Relaxed structures: Hf3Zr3Ti2N8

One point defect at a time was put into Hf3Zr3Ti2N8: N vacancy (next to 4 Hf, 1 Ti and 1 Zr); N vacancy (next to 2 Ti and 4 Zr). The perfect cell has 48 atoms. Its lattice was held, and the atoms relaxed.

Hf3Zr3Ti2N8 (Cm), relaxed in r2SCAN+SOC:
{"group": "Cm", "cell": {"a": 10.534, "b": 3.171, "c": 11.001, "beta": 99.98}, "sites": [["Hf", "2a", 0.0015, 0, 0.9988], ["Hf", "2a", 0.2507, 0, 0.3706], ["Hf", "2a", 0.4975, 0, 0.2461], ["N", "2a", 0.12, 0, 0.6922], ["N", "2a", 0.121, 0.5, 0.9395], ["N", "2a", 0.1266, 0, 0.1858], ["N", "2a", 0.1276, 0.5, 0.4326], ["N", "2a", 0.3744, 0.5, 0.3081], ["N", "2a", 0.3745, 0, 0.5638], ["N", "2a", 0.3747, 0, 0.0639], ["N", "2a", 0.3814, 0.5, 0.8145], ["Ti", "2a", 0.2509, 0.5, 0.1249], ["Ti", "2a", 0.4979, 0, 0.7485], ["Zr", "2a", 0.0016, 0, 0.5047], ["Zr", "2a", 0.2474, 0, 0.8769], ["Zr", "2a", 0.2522, 0.5, 0.6292]]}

A neutral N vacancy (next to 4 Hf, 1 Ti and 1 Zr) in Hf3Zr3Ti2N8 (Cm), 48-atom cell, relaxed in r2SCAN:
47
Lattice="-5.2684 4.758 -0.0024 5.2684 4.758 0.0024 1.9108 0 -10.833" pbc="T T T"
Hf -3.355 4.758 -10.826
N 0.459 1.583 -10.135
N 0.47 4.758 -10.142
N 0.459 7.933 -10.135
Ti -0.967 3.154 -9.484
Ti 4.276 4.758 -9.535
Ti -0.967 6.362 -9.484
N 2.893 3.175 -8.819
N -2.359 4.758 -8.825
N 2.893 6.341 -8.819
Hf 1.45 1.624 -8.174
Hf 1.421 4.758 -8.165
Hf 1.45 7.892 -8.174
N 0.001 3.182 -7.499
N 0.001 6.334 -7.499
Hf 3.829 3.144 -6.785
Hf -1.42 4.758 -6.83
Hf 3.829 6.372 -6.785
N 2.439 1.587 -6.141
N 2.416 4.758 -6.146
N 2.439 7.93 -6.141
Zr 0.967 3.169 -5.374
Zr -4.292 4.758 -5.364
Zr 0.967 6.347 -5.374
N -0.478 1.593 -4.706
N -0.492 4.758 -4.715
N -0.478 7.923 -4.706
Zr -1.912 3.16 -4.027
Zr 3.369 4.758 -4.033
Zr -1.912 6.356 -4.027
N 1.851 3.172 -3.331
N -3.409 4.758 -3.326
N 1.851 6.344 -3.331
Ti 0.458 1.57 -2.734
Ti 0.49 4.758 -2.732
Ti 0.458 7.946 -2.734
N -0.902 3.177 -2.019
N 4.37 4.758 -2.009
N -0.902 6.339 -2.019
Zr 2.846 3.177 -1.328
Zr -2.433 4.758 -1.309
Zr 2.846 6.339 -1.328
N 1.386 1.584 -0.665
N 1.382 4.758 -0.656
N 1.386 7.932 -0.665
Hf 0.015 3.162 -0.01
Hf 0.015 6.354 -0.01

A neutral N vacancy (next to 4 Hf, 1 Ti and 1 Zr) in Hf3Zr3Ti2N8 (Cm), 48-atom cell, relaxed in PBEsol:
47
Lattice="-5.2335 4.7251 -0.0032 5.2335 4.7251 0.0032 1.8965 0 -10.7603" pbc="T T T"
Hf -3.337 4.725 -10.757
N 0.44 1.566 -10.059
N 0.449 4.725 -10.072
N 0.44 7.884 -10.059
Ti 4.225 4.725 -9.505
Ti -0.959 3.139 -9.421
Ti -0.959 6.311 -9.421
N 2.893 3.154 -8.762
N -2.339 4.725 -8.77
N 2.893 6.296 -8.762
Hf 1.455 1.62 -8.124
Hf 1.418 4.725 -8.105
Hf 1.455 7.831 -8.124
N -0.001 3.151 -7.457
N -0.001 6.3 -7.457
Hf -1.41 4.725 -6.778
Hf 3.799 3.115 -6.728
Hf 3.799 6.335 -6.728
N 2.413 1.575 -6.093
N 2.404 4.725 -6.096
N 2.413 7.875 -6.093
Zr 0.955 3.148 -5.348
Zr -4.255 4.725 -5.317
Zr 0.955 6.302 -5.348
N -0.472 1.576 -4.671
N -0.482 4.725 -4.666
N -0.472 7.874 -4.671
Zr -1.902 3.139 -4
Zr 3.335 4.725 -4.005
Zr -1.902 6.311 -4
N 1.829 3.15 -3.31
N -3.395 4.725 -3.306
N 1.829 6.301 -3.31
Ti 0.455 1.565 -2.71
Ti 0.486 4.725 -2.693
Ti 0.455 7.886 -2.71
N -0.893 3.153 -2.012
N 4.344 4.725 -2.004
N -0.893 6.298 -2.012
Zr 2.832 3.153 -1.322
Zr -2.414 4.725 -1.312
Zr 2.832 6.297 -1.322
N 1.383 1.573 -0.662
N 1.377 4.725 -0.66
N 1.383 7.877 -0.662
Hf 0.005 3.14 -0.009
Hf 0.005 6.31 -0.009

A neutral N vacancy (next to 4 Hf, 1 Ti and 1 Zr) in Hf3Zr3Ti2N8 (Cm), 48-atom cell, relaxed in r2SCAN+SOC:
47
Lattice="-5.2668 4.7568 -0.0023 5.2668 4.7568 0.0023 1.9105 0 -10.834" pbc="T T T"
Hf -3.353 4.757 -10.828
N 0.46 1.583 -10.136
N 0.471 4.757 -10.142
N 0.46 7.93 -10.136
Ti -0.965 3.156 -9.484
Ti 4.276 4.757 -9.535
Ti -0.965 6.358 -9.484
N 2.892 3.174 -8.819
N -2.359 4.757 -8.826
N 2.892 6.339 -8.819
Hf 1.449 1.622 -8.174
Hf 1.421 4.757 -8.165
Hf 1.449 7.891 -8.174
N 0.001 3.181 -7.5
N 0.001 6.332 -7.5
Hf 3.829 3.144 -6.785
Hf -1.421 4.757 -6.831
Hf 3.829 6.37 -6.785
N 2.439 1.587 -6.143
N 2.416 4.757 -6.148
N 2.439 7.927 -6.143
Zr 0.966 3.169 -5.375
Zr -4.291 4.757 -5.366
Zr 0.966 6.345 -5.375
N -0.479 1.593 -4.707
N -0.491 4.757 -4.717
N -0.479 7.92 -4.707
Zr -1.911 3.161 -4.028
Zr 3.367 4.757 -4.033
Zr -1.911 6.353 -4.028
N 1.851 3.17 -3.331
N -3.409 4.757 -3.326
N 1.851 6.343 -3.331
Ti 0.458 1.569 -2.738
Ti 0.49 4.757 -2.729
Ti 0.458 7.945 -2.738
N -0.902 3.176 -2.018
N 4.369 4.757 -2.009
N -0.902 6.338 -2.018
Zr 2.845 3.177 -1.327
Zr -2.432 4.757 -1.309
Zr 2.845 6.337 -1.327
N 1.385 1.584 -0.665
N 1.381 4.757 -0.655
N 1.385 7.93 -0.665
Hf 0.015 3.161 -0.009
Hf 0.015 6.352 -0.009

A neutral N vacancy (next to 2 Ti and 4 Zr) in Hf3Zr3Ti2N8 (Cm), 48-atom cell, relaxed in r2SCAN:
47
Lattice="-5.2684 4.758 -0.0024 5.2684 4.758 0.0024 1.9108 0 -10.833" pbc="T T T"
N 0.47 1.588 -10.136
N 0.476 4.758 -10.134
N 0.47 7.928 -10.136
Ti -0.973 3.185 -9.524
Ti 4.342 4.758 -9.493
Ti -0.973 6.331 -9.524
N 2.896 3.177 -8.816
N -2.371 4.758 -8.82
N 2.896 6.339 -8.816
Hf 1.424 1.575 -8.161
Hf 1.411 4.758 -8.162
Hf 1.424 7.941 -8.161
N -0.001 3.174 -7.508
N 5.265 4.758 -7.493
N -0.001 6.342 -7.508
Hf 3.855 3.166 -6.806
Hf -1.42 4.758 -6.786
Hf 3.855 6.35 -6.806
N 2.43 1.595 -6.157
N 2.423 4.758 -6.155
N 2.43 7.921 -6.157
Zr 0.966 3.158 -5.355
Zr -4.311 4.758 -5.407
Zr 0.966 6.358 -5.355
N -0.476 1.58 -4.707
N -0.467 4.758 -4.724
N -0.476 7.936 -4.707
Zr -1.893 3.14 -4.044
Zr 3.368 4.758 -4.009
Zr -1.893 6.376 -4.044
N 1.849 3.192 -3.325
N 1.849 6.324 -3.325
Ti 0.452 4.758 -2.751
Ti 0.404 1.686 -2.669
Ti 0.404 7.83 -2.669
N -0.902 3.18 -2.013
N 4.378 4.758 -2.023
N -0.902 6.336 -2.013
Zr 2.845 3.168 -1.334
Zr -2.394 4.758 -1.298
Zr 2.845 6.348 -1.334
N 1.383 1.586 -0.675
N 1.383 7.93 -0.675
N 1.388 4.758 -0.648
Hf 0.018 3.167 -0.008
Hf -5.251 4.758 -0.037
Hf 0.018 6.349 -0.008

A neutral N vacancy (next to 2 Ti and 4 Zr) in Hf3Zr3Ti2N8 (Cm), 48-atom cell, relaxed in PBEsol:
47
Lattice="-5.2335 4.7251 -0.0032 5.2335 4.7251 0.0032 1.8965 0 -10.7603" pbc="T T T"
N 0.453 1.576 -10.066
N 0.456 4.725 -10.068
N 0.453 7.874 -10.066
Ti -0.966 3.159 -9.456
Ti -0.966 6.291 -9.456
Ti 4.312 4.725 -9.425
N 2.892 3.154 -8.764
N -2.342 4.725 -8.768
N 2.892 6.296 -8.764
Hf 1.423 1.567 -8.103
Hf 1.408 4.725 -8.107
Hf 1.423 7.883 -8.103
N -0.004 3.15 -7.465
N 5.227 4.725 -7.451
N -0.004 6.3 -7.465
Hf 3.826 3.144 -6.756
Hf 3.826 6.306 -6.756
Hf -1.41 4.725 -6.743
N 2.407 1.578 -6.097
N 2.402 4.725 -6.105
N 2.407 7.872 -6.097
Zr 6.166 4.725 -5.39
Zr 0.956 3.142 -5.333
Zr 0.956 6.308 -5.333
N -0.464 1.568 -4.66
N -0.474 4.725 -4.675
N -0.464 7.883 -4.66
Zr -1.878 3.107 -4.025
Zr 3.333 4.725 -3.984
Zr -1.878 6.343 -4.025
N 1.826 3.157 -3.305
N 1.826 6.294 -3.305
Ti 0.455 4.725 -2.724
Ti 0.393 1.682 -2.638
Ti 0.393 7.768 -2.638
N -0.9 3.163 -2.009
N 4.356 4.725 -2.018
N -0.9 6.287 -2.009
Zr 2.83 3.148 -1.328
Zr -2.369 4.725 -1.288
Zr 2.83 6.303 -1.328
N 1.385 1.573 -0.676
N 1.385 7.878 -0.676
N 1.388 4.725 -0.644
Hf 0.015 3.145 -0.005
Hf -5.219 4.725 -0.032
Hf 0.015 6.306 -0.005

A neutral N vacancy (next to 2 Ti and 4 Zr) in Hf3Zr3Ti2N8 (Cm), 48-atom cell, relaxed in r2SCAN+SOC:
47
Lattice="-5.2668 4.7568 -0.0023 5.2668 4.7568 0.0023 1.9105 0 -10.834" pbc="T T T"
N 0.471 1.588 -10.136
N 0.477 4.757 -10.135
N 0.471 7.926 -10.136
Ti -0.973 3.184 -9.528
Ti 4.345 4.757 -9.49
Ti -0.973 6.33 -9.528
N 2.894 3.177 -8.816
N -2.369 4.757 -8.819
N 2.894 6.336 -8.816
Hf 1.424 1.573 -8.161
Hf 1.409 4.757 -8.163
Hf 1.424 7.941 -8.161
N -0.001 3.173 -7.509
N 5.263 4.757 -7.493
N -0.001 6.341 -7.509
Hf 3.854 3.165 -6.808
Hf -1.42 4.757 -6.783
Hf 3.854 6.348 -6.808
N 2.43 1.596 -6.159
N 2.423 4.757 -6.156
N 2.43 7.918 -6.159
Zr 0.968 3.156 -5.355
Zr -4.309 4.757 -5.408
Zr 0.968 6.358 -5.355
N -0.477 1.58 -4.708
N -0.466 4.757 -4.728
N -0.477 7.934 -4.708
Zr -1.893 3.14 -4.045
Zr 3.369 4.757 -4.008
Zr -1.893 6.373 -4.045
N 1.849 3.192 -3.324
N 1.849 6.321 -3.324
Ti 0.447 4.757 -2.757
Ti 0.406 1.685 -2.667
Ti 0.406 7.829 -2.667
N -0.9 3.18 -2.012
N 4.377 4.757 -2.023
N -0.9 6.333 -2.012
Zr 2.843 3.167 -1.335
Zr -2.393 4.757 -1.298
Zr 2.843 6.347 -1.335
N 1.381 1.585 -0.675
N 1.381 7.928 -0.675
N 1.388 4.757 -0.646
Hf 0.018 3.167 -0.007
Hf -5.251 4.757 -0.037
Hf 0.018 6.347 -0.007
